Relaxed structures: VO2

In VO2, every V atom was replaced by Zr, Nb or Hf. Each began in the structure of VO2, and the atoms and the lattice relaxed within its symmetry.

VO2 (P42/mnm), spin-polarized, relaxed in RPBE (SIESTA):
{"group": "P4_2/mnm", "cell": {"a": 4.62, "c": 2.864}, "sites": [["O", "4g", 0.199, 0.801, 0], ["V", "2b", 0, 0, 0.5]]}

ZrO2 (P42/mnm), relaxed in PBEsol (Quantum ESPRESSO):
{"group": "P4_2/mnm", "cell": {"a": 4.852, "c": 3.24}, "sites": [["O", "4g", 0.1943, 0.8057, 0], ["Zr", "2b", 0, 0, 0.5]]}

NbO2 (P42/mnm), unstable to distortion according to a learned potential, relaxed in PBEsol (Quantum ESPRESSO):
{"group": "P4_2/mnm", "cell": {"a": 4.925, "c": 2.882}, "sites": [["Nb", "2b", 0, 0, 0.5], ["O", "4g", 0.2114, 0.7886, 0]]}

NbO2 (P42/mnm), unstable to distortion according to a learned potential, relaxed in RPBE (SIESTA):
{"group": "P4_2/mnm", "cell": {"a": 4.992, "c": 2.934}, "sites": [["Nb", "2b", 0, 0, 0.5], ["O", "4g", 0.2106, 0.7894, 0]]}

HfO2 (P42/mnm), relaxed in PBEsol (Quantum ESPRESSO):
{"group": "P4_2/mnm", "cell": {"a": 4.819, "c": 3.204}, "sites": [["Hf", "2b", 0, 0, 0.5], ["O", "4g", 0.1949, 0.8051, 0]]}

HfO2 (P42/mnm), relaxed in RPBE (SIESTA):
{"group": "P4_2/mnm", "cell": {"a": 4.898, "c": 3.255}, "sites": [["Hf", "2b", 0, 0, 0.5], ["O", "4g", 0.1943, 0.8057, 0]]}

NbO2 (P42/mnm), held on the lattice of VO2, relaxed in PBEsol (Quantum ESPRESSO):
{"group": "P4_2/mnm", "cell": {"a": 4.537, "c": 2.804}, "sites": [["Nb", "2b", 0, 0, 0.5], ["O", "4g", 0.2087, 0.7913, 0]]}

NbO2 (P42/mnm), held on the lattice of VO2, relaxed in RPBE (SIESTA):
{"group": "P4_2/mnm", "cell": {"a": 4.62, "c": 2.864}, "sites": [["Nb", "2b", 0, 0, 0.5], ["O", "4g", 0.2082, 0.7918, 0]]}
